Relaxed structures: AgGaS2

Films of AgGaS2 with (110) faces were cut to different thicknesses. Each has the bulk's composition, and bare surfaces. The in-plane lattice was held at the bulk's, and all atoms relaxed.

The (110) surface of AgGaS2 (I-42d), 4.1 Å film, relaxed in PBE (VASP):
8
Lattice="6.6952 0.0005 0 -1.7204 6.4704 0 0 0 15.3374" pbc="T T F"
S 3.752 2.219 6.102
S -0.5 5.692 6.829
Ga 3.155 0.383 7.198
Ag 5.646 3.03 7.425
Ag 2.298 3.03 7.912
Ga 6.503 0.384 8.139
S 2.848 5.692 8.509
S 0.405 2.219 9.236

The (110) surface of AgGaS2 (I-42d), 6.1 Å film, relaxed in PBE (VASP):
12
Lattice="6.6952 0.0005 0 -1.7204 6.4704 0 0 0 17.379" pbc="T T F"
S 3.504 2.279 6.262
S -0.557 5.822 6.758
Ag 5.571 3.351 7.081
Ga 3.194 0.311 7.161
S 2.871 5.57 8.48
Ag 2.962 2.87 8.69
Ga -1.671 6.433 8.69
S 0.33 2.265 8.899
Ga 5.495 3.305 10.219
Ag 3.168 0.226 10.298
S -0.795 5.513 10.621
S 3.673 2.499 11.117

The (110) surface of AgGaS2 (I-42d), 8.2 Å film, relaxed in PBE (VASP):
16
Lattice="6.6952 0.0005 0 -1.7204 6.4704 0 0 0 19.4207" pbc="T T F"
S 3.559 2.199 6.132
S -0.57 5.829 6.759
Ag 5.516 3.372 7.054
Ga 3.177 0.333 7.203
Ag 2.674 3.024 8.344
S 2.804 5.658 8.646
Ga -1.682 6.433 8.675
S 0.213 2.27 8.87
S -0.647 5.505 10.551
Ga -0.822 3.198 10.745
S 3.664 2.423 10.774
Ag 1.814 6.259 11.076
Ga 2.317 3.568 12.218
Ag 6.376 0.137 12.367
S 0.291 2.594 12.661
S 2.699 5.434 13.289

The (110) surface of AgGaS2 (I-42d), 10.2 Å film, relaxed in PBE (VASP):
20
Lattice="6.6952 0.0005 0 -1.7204 6.4704 0 0 0 21.4623" pbc="T T F"
S 3.507 2.209 6.122
S -0.591 5.806 6.833
Ag 5.472 3.34 7.063
Ga 3.153 0.336 7.191
Ag 2.682 2.995 8.375
S 2.801 5.634 8.58
Ga -1.704 6.43 8.743
S 0.205 2.269 8.865
Ga -0.803 3.191 10.731
S -0.749 5.515 10.671
Ag 1.642 6.46 10.731
S 3.661 2.542 10.792
S 0.348 2.454 12.598
Ga 2.531 3.23 12.719
S 2.737 5.551 12.883
Ag -1.438 6.344 13.087
Ga 2.973 0.102 14.272
Ag 5.641 3.56 14.399
S 3.42 2.315 14.629
S -0.466 5.749 15.34
